Sn2GeSiO8 (P-4m2)

The starting structure is that of SiO2 (Fd-3m), with 1/2 of the Si replaced by Sn and 1/4 of the Si replaced by Ge in one ordered arrangement.

VASP relaxed the cell in PBEsol, with PBE PAW potentials (O, Si, Ge_d, Sn_d), a 520 eV cutoff, Gaussian smearing of 0.1 eV. That geometry also served for the hybrid HSE06@PBE (GPAW) and LAK (VASP). A copy was also relaxed with the machine-learned potential PET-OMat-S.

Computing times, on virtual CPUs of a shared server
Method | k-points | One run
PBEsol (VASP) | 5×5×4 | not given
LAK (VASP) | 5×5×4 | not given
HSE06@PBE (GPAW) | 3×3×2 | 2.6 min on 4 CPUs
PET-OMat-S | n/a | under 1 s on 1 CPU
One run is the wall time to compute the 12-atom cell from scratch, at fixed geometry with those k-points, plus any analysis of its bands, orbitals and charges, which differs between methods.

A machine-learned potential finds that this structure, once disturbed, distorts and gains at least 109 meV per atom.

data_Sn2GeSiO8
_symmetry_space_group_name_H-M 'P-4m2'
_symmetry_Int_Tables_number 115
_cell_length_a 5.834
_cell_length_b 5.834
_cell_length_c 8.276
_cell_angle_alpha 90
_cell_angle_beta 90
_cell_angle_gamma 90
loop_
_atom_site_label
_atom_site_fract_x
_atom_site_fract_y
_atom_site_fract_z
O1 0.2381 0 0.3773
O2 0.5 0.2718 0.1114
Si1 0.5 0.5 0
Ge1 0 0 0.5
Sn1 0.5 0 0.2402

Si has 4 O at 1.62 Å; Sn has 4 O at 1.90 to 1.91 Å; Ge has 4 O at 1.72 Å.

Property | Method and value
Band gap (eV) | PBEsol gives 2.46, HSE06@PBE gives 4.40, LAK gives 3.33
Formation energy (eV/atom) | PBEsol gives −1.724
Volume per atom (Å³) | PBEsol gives 23.48, PET-OMat-S gives 23.88
Harmonic-mean electron mass (m_e) | PBEsol gives 0.383, LAK gives 0.421

In PBEsol the gap is nearly direct; the valence edge is mainly O p; the conduction edge is mainly Sn s and O s.

At 0 K, PET-OMat-S finds it unstable, with imaginary vibration at the zone centre (down to 146i cm⁻¹).